Computed properties of V2SnGeH2 (Pmm2)

This crystal was modelled from VSnH (Cm; itself made from V2H by substitution) by replacing 50% of the Sn by Ge in an ordered pattern.

Method
PBEsol: plane-wave DFT (GPAW), gave the structure
PET-OMat-S: machine-learned potential, relaxed for itself

Computing times, on virtual CPUs of a shared server
Method | k-points | One run
PBEsol (GPAW) | 12×11×7 | 3 min on 2 CPUs
r2SCAN (VASP) | 12×11×7 | not given
PET-OMat-S | n/a | under 1 s on 1 CPU
One run is the wall time to compute the 6-atom cell from scratch, at fixed geometry with those k-points, plus any analysis of its bands, orbitals and charges, which differs between methods.

The density of states is a broadened average over interpolated bands, and can be 20% or more from the value at the Fermi level itself.

Structure
Orthorhombic, Pmm2 (No. 25), with a = 3.236 Å, b = 3.744 Å, c = 5.624 Å
H 1b (0, 1/2, 0.000), 1d (1/2, 1/2, 0.499)
V 1b (0, 1/2, 0.349), 1d (1/2, 1/2, 0.819)
Ge 1a (0, 0, 0.667)
Sn 1c (1/2, 0, 0.166)

Properties
Property | PBEsol | PET-OMat-S
Formation energy (eV/atom) | −0.140 | −0.047
Volume per atom (Å³) | 11.36 | 11.70
Bulk modulus (GPa) | n/a | 125
Density of states at E_F (states/eV per atom) | 0.51 | n/a

It has no band gap in PBEsol, and the states at the Fermi level are mainly V d.

Stability
At 0 K, PET-OMat-S finds it unstable, with imaginary vibration in a supercell of 24 atoms (down to 65i cm⁻¹).